Relaxed structures: Sc2NbSi2

Films of Sc2NbSi2 were cut with (100) or (101) faces. Each has the bulk's composition, and bare surfaces. Indices refer to the conventional cell of the ordered crystal (P4/mbm). The in-plane lattice was held at the bulk's, and all atoms relaxed.

The (100) surface of Sc2NbSi2 (P4/mbm), 13.7 Å film, relaxed in r2SCAN:
20
Lattice="6.8948 0 0 0 3.776 0 0 0 25.6962" pbc="T T F"
Sc 4.658 0 6.576
Si 2.608 1.888 6.826
Nb 0.073 1.888 7.718
Si 4.313 1.888 8.534
Sc 2.222 0 8.885
Sc 5.676 0 9.905
Si 0.84 1.888 10.247
Nb 3.443 1.888 11.134
Si 6.005 1.888 11.995
Sc 1.19 0 12.344
Sc 4.638 0 13.352
Si 2.558 1.888 13.701
Nb 6.89 1.888 14.562
Si 4.287 1.888 15.449
Sc 2.228 0 15.791
Sc 5.67 0 16.811
Si 0.865 1.888 17.162
Nb 3.52 1.888 17.978
Si 6.056 1.888 18.871
Sc 1.211 0 19.12

The (100) surface of Sc2NbSi2 (P4/mbm), 13.7 Å film, relaxed in PBEsol:
20
Lattice="6.8616 0 0 0 3.6984 0 0 0 25.6962" pbc="T T F"
Sc 4.66 0 6.591
Si 2.586 1.849 6.842
Nb 0.054 1.849 7.758
Si 4.29 1.849 8.555
Sc 2.211 0 8.895
Sc 5.648 0 9.921
Si 0.845 1.849 10.263
Nb 3.423 1.849 11.138
Si 5.975 1.849 12.001
Sc 1.184 0 12.345
Sc 4.614 0 13.351
Si 2.545 1.849 13.696
Nb 6.854 1.849 14.558
Si 4.276 1.849 15.433
Sc 2.217 0 15.775
Sc 5.642 0 16.802
Si 0.86 1.849 17.141
Nb 3.485 1.849 17.938
Si 6.017 1.849 18.855
Sc 1.229 0 19.105

The (101) surface of Sc2NbSi2 (P4/mbm), 13.0 Å film, relaxed in r2SCAN:
40
Lattice="6.8948 0 0 0 7.861 0 0 0 25.5495" pbc="T T F"
Sc 5.649 1.897 6.634
Si 2.424 6.302 6.665
Si 4.252 7.714 7.328
Nb 0.002 6.845 7.463
Sc 1.29 4.086 7.625
Si 0.995 1.381 8.016
Sc 4.543 5.032 8.018
Nb 3.482 2.127 8.752
Si 6.03 2.984 9.018
Sc 2.276 7.205 9.29
Sc 5.669 0.28 9.731
Si 2.599 4.456 9.897
Nb 6.885 5.345 10.056
Si 4.334 5.99 10.709
Sc 1.222 2.367 10.867
Sc 4.687 3.277 11.369
Si 0.874 7.498 11.551
Nb 3.45 0.43 11.862
Si 6.039 1.16 12.373
Sc 2.245 5.394 12.539
Sc 5.693 6.274 13.011
Si 2.592 2.647 13.177
Nb 0.003 3.377 13.688
Si 4.321 4.17 13.999
Sc 1.24 0.53 14.181
Sc 4.67 1.44 14.683
Si 0.887 5.678 14.841
Nb 3.437 6.323 15.493
Si 6.047 7.212 15.653
Sc 2.221 3.527 15.819
Sc 5.723 4.463 16.259
Si 2.583 0.823 16.531
Nb 0.035 1.68 16.797
Si 4.442 2.426 17.533
Sc 1.096 6.636 17.531
Sc 4.738 7.582 17.925
Nb 3.45 4.823 18.087
Si 0.805 3.954 18.221
Sc 2.201 1.91 18.916
Si 5.871 5.366 18.884

The (101) surface of Sc2NbSi2 (P4/mbm), 13.0 Å film, relaxed in PBEsol:
40
Lattice="6.8616 0 0 0 7.7949 0 0 0 25.5495" pbc="T T F"
Sc 5.628 1.844 6.702
Si 2.394 6.236 6.761
Si 4.236 7.617 7.442
Nb 6.848 6.721 7.584
Sc 1.276 4.005 7.666
Si 1 1.317 8.068
Sc 4.514 4.942 8.066
Nb 3.47 2.09 8.784
Si 6.011 2.929 9.073
Sc 2.271 7.118 9.361
Sc 5.641 0.255 9.785
Si 2.58 4.391 9.927
Nb 6.857 5.265 10.114
Si 4.32 5.913 10.739
Sc 1.221 2.317 10.881
Sc 4.661 3.228 11.38
Si 0.869 7.418 11.58
Nb 3.437 0.402 11.906
Si 6.01 1.15 12.389
Sc 2.234 5.339 12.537
Sc 5.665 6.231 13.013
Si 2.579 2.625 13.161
Nb 0.006 3.373 13.643
Si 4.3 4.151 13.969
Sc 1.23 0.546 14.169
Sc 4.652 1.458 14.668
Si 0.889 5.657 14.811
Nb 3.426 6.305 15.436
Si 6.011 7.179 15.623
Sc 2.21 3.52 15.765
Sc 5.702 4.452 16.189
Si 2.581 0.846 16.476
Nb 0.039 1.685 16.766
Si 4.431 2.457 17.481
Sc 1.084 6.628 17.483
Sc 4.707 7.565 17.883
Nb 3.417 4.849 17.966
Si 0.805 3.953 18.108
Sc 2.198 1.931 18.848
Si 5.825 5.334 18.788
